Relaxed structures: Mo2V2S7Se

One point defect at a time was put into Mo2V2S7Se: S vacancy (site 6 of 7); Mo-on-V antisite (next to 6 S); Mo vacancy (site 2 of 2). The perfect cell has 36 atoms. Its lattice was held, and the atoms relaxed.

Mo2V2S7Se (P3m1), spin-polarized, relaxed in r2SCAN+D3(BJ):
{"group": "P3m1", "cell": {"a": 3.186, "c": 24.564}, "sites": [["Mo", "1c", "2/3", "1/3", 0.1217], ["Mo", "1c", "2/3", "1/3", 0.6263], ["S", "1b", "1/3", "2/3", 0.0587], ["S", "1b", "1/3", "2/3", 0.1848], ["S", "1b", "1/3", "2/3", 0.5633], ["S", "1b", "1/3", "2/3", 0.6893], ["S", "1c", "2/3", "1/3", 0.4393], ["S", "1c", "2/3", "1/3", 0.814], ["S", "1c", "2/3", "1/3", 0.934], ["Se", "1c", "2/3", "1/3", 0.3137], ["V", "1b", "1/3", "2/3", 0.3809], ["V", "1b", "1/3", "2/3", 0.874]]}

A neutral S vacancy (site 6 of 7) in Mo2V2S7Se (P3m1), 36-atom cell, spin-polarized, relaxed in r2SCAN+D3(BJ):
{"group": "P31m", "cell": {"a": 5.518, "c": 24.564}, "sites": [["Mo", "3c", 0, 0.6645, 0.1207], ["Mo", "3c", 0, 0.6667, 0.6267], ["S", "1a", 0, 0, 0.181], ["S", "1a", 0, 0, 0.5638], ["S", "1a", 0, 0, 0.6898], ["S", "2b", "1/3", "2/3", 0.0579], ["S", "2b", "1/3", "2/3", 0.1843], ["S", "2b", "1/3", "2/3", 0.5638], ["S", "2b", "1/3", "2/3", 0.6898], ["S", "3c", 0, 0.6666, 0.4393], ["S", "3c", 0, 0.6667, 0.8148], ["S", "3c", 0, 0.667, 0.9348], ["Se", "3c", 0, 0.667, 0.3136], ["V", "1a", 0, 0, 0.381], ["V", "1a", 0, 0, 0.8747], ["V", "2b", "1/3", "2/3", 0.3809], ["V", "2b", "1/3", "2/3", 0.8747]]}

A neutral S vacancy (site 6 of 7) in Mo2V2S7Se (P3m1), 36-atom cell, spin-polarized, relaxed in rVV10:
{"group": "P31m", "cell": {"a": 5.597, "c": 24.673}, "sites": [["Mo", "3c", 0, 0.6633, 0.1202], ["Mo", "3c", 0, 0.6667, 0.627], ["S", "1a", 0, 0, 0.1808], ["S", "1a", 0, 0, 0.5634], ["S", "1a", 0, 0, 0.6906], ["S", "2b", "1/3", "2/3", 0.0566], ["S", "2b", "1/3", "2/3", 0.1845], ["S", "2b", "1/3", "2/3", 0.5634], ["S", "2b", "1/3", "2/3", 0.6906], ["S", "3c", 0, 0.6665, 0.4401], ["S", "3c", 0, 0.6668, 0.8142], ["S", "3c", 0, 0.6668, 0.9349], ["Se", "3c", 0, 0.667, 0.3133], ["V", "1a", 0, 0, 0.3819], ["V", "1a", 0, 0, 0.8745], ["V", "2b", "1/3", "2/3", 0.3817], ["V", "2b", "1/3", "2/3", 0.8743]]}

A neutral Mo-on-V antisite (next to 6 S) in Mo2V2S7Se (P3m1), 36-atom cell, spin-polarized, relaxed in r2SCAN+D3(BJ):
{"group": "P31m", "cell": {"a": 5.518, "c": 24.564}, "sites": [["Mo", "1a", 0, 0, 0.8741], ["Mo", "3c", 0, 0.6667, 0.1213], ["Mo", "3c", 0, 0.6667, 0.6266], ["S", "1a", 0, 0, 0.0582], ["S", "1a", 0, 0, 0.1843], ["S", "1a", 0, 0, 0.5636], ["S", "1a", 0, 0, 0.6896], ["S", "2b", "1/3", "2/3", 0.0583], ["S", "2b", "1/3", "2/3", 0.1843], ["S", "2b", "1/3", "2/3", 0.5636], ["S", "2b", "1/3", "2/3", 0.6895], ["S", "3c", 0, 0.6616, 0.8135], ["S", "3c", 0, 0.6617, 0.9347], ["S", "3c", 0, 0.6667, 0.4394], ["Se", "3c", 0, 0.6667, 0.3138], ["V", "1a", 0, 0, 0.3811], ["V", "2b", "1/3", "2/3", 0.3811], ["V", "2b", "1/3", "2/3", 0.8741]]}

A neutral Mo-on-V antisite (next to 6 S) in Mo2V2S7Se (P3m1), 36-atom cell, spin-polarized, relaxed in rVV10:
{"group": "P31m", "cell": {"a": 5.597, "c": 24.673}, "sites": [["Mo", "1a", 0, 0, 0.8739], ["Mo", "3c", 0, 0.6667, 0.1211], ["Mo", "3c", 0, 0.6667, 0.6265], ["S", "1a", 0, 0, 0.0574], ["S", "1a", 0, 0, 0.1848], ["S", "1a", 0, 0, 0.5629], ["S", "1a", 0, 0, 0.6902], ["S", "2b", "1/3", "2/3", 0.0575], ["S", "2b", "1/3", "2/3", 0.1848], ["S", "2b", "1/3", "2/3", 0.5629], ["S", "2b", "1/3", "2/3", 0.6901], ["S", "3c", 0, 0.6602, 0.8129], ["S", "3c", 0, 0.6602, 0.9349], ["S", "3c", 0, "2/3", 0.4402], ["Se", "3c", 0, 0.6667, 0.3134], ["V", "1a", 0, 0, 0.3819], ["V", "2b", "1/3", "2/3", 0.3819], ["V", "2b", "1/3", "2/3", 0.8739]]}

A neutral Mo vacancy (site 2 of 2) in Mo2V2S7Se (P3m1), 36-atom cell, spin-polarized, relaxed in r2SCAN+D3(BJ):
35
Lattice="0 5.518 0 4.7787 -2.759 0 0 0 -24.5636" pbc="T T T"
S 0.002 1.834 -22.971
S 3.188 1.834 -22.972
S 1.595 4.593 -22.962
V 1.596 0.915 -21.493
V 0.001 3.673 -21.493
V 3.188 3.672 -21.493
S 0.002 1.833 -20.021
S 3.188 1.833 -20.019
S 1.595 4.592 -20.019
S 1.588 0.915 -16.931
S 4.774 0.915 -16.931
S 3.181 3.674 -16.931
Mo 4.774 -0.925 -15.382
Mo 3.181 1.834 -15.382
Mo 1.588 4.593 -15.382
S 1.588 0.915 -13.835
S 4.774 0.915 -13.835
S 3.181 3.674 -13.835
S 4.767 -0.923 -10.768
S 3.174 1.836 -10.77
S 1.581 4.595 -10.77
V 1.581 0.915 -9.335
V 4.768 0.917 -9.335
V 3.173 3.676 -9.335
Se 4.767 -0.923 -7.68
Se 3.174 1.836 -7.688
Se 1.581 4.595 -7.677
S 1.664 0.977 -4.503
S 4.695 0.986 -4.503
S 3.172 3.604 -4.504
Mo 1.585 -0.903 -3.322
Mo 3.178 1.856 -2.675
S 3.093 -1.784 -1.495
S 1.595 0.842 -1.493
S 0.069 3.75 -1.495

A neutral Mo vacancy (site 2 of 2) in Mo2V2S7Se (P3m1), 36-atom cell, spin-polarized, relaxed in rVV10:
35
Lattice="0 5.5965 0 4.8468 -2.7983 0 0 0 -24.6731" pbc="T T T"
S 0.001 1.861 -23.074
S 3.232 1.86 -23.073
S 1.616 4.659 -23.065
V 1.617 0.929 -21.579
V 0 3.726 -21.578
V 3.232 3.725 -21.579
S 0.001 1.86 -20.093
S 3.232 1.86 -20.09
S 1.616 4.659 -20.091
S 1.611 0.928 -17.028
S 4.842 0.928 -17.028
S 3.227 3.726 -17.028
Mo 4.842 -0.938 -15.457
Mo 3.227 1.861 -15.457
Mo 1.611 4.659 -15.457
S 1.611 0.928 -13.888
S 4.842 0.928 -13.888
S 3.227 3.726 -13.888
S 4.836 -0.935 -10.836
S 3.22 1.863 -10.838
S 1.605 4.661 -10.838
V 1.605 0.929 -9.398
V 4.837 0.931 -9.398
V 3.219 3.729 -9.398
Se 4.836 -0.935 -7.704
Se 3.22 1.863 -7.712
Se 1.605 4.662 -7.702
S 1.682 0.99 -4.529
S 4.764 0.991 -4.529
S 3.221 3.658 -4.53
Mo 1.608 -0.918 -3.337
Mo 3.223 1.88 -2.667
S 3.144 -1.809 -1.479
S 1.613 0.857 -1.477
S 0.068 3.795 -1.478
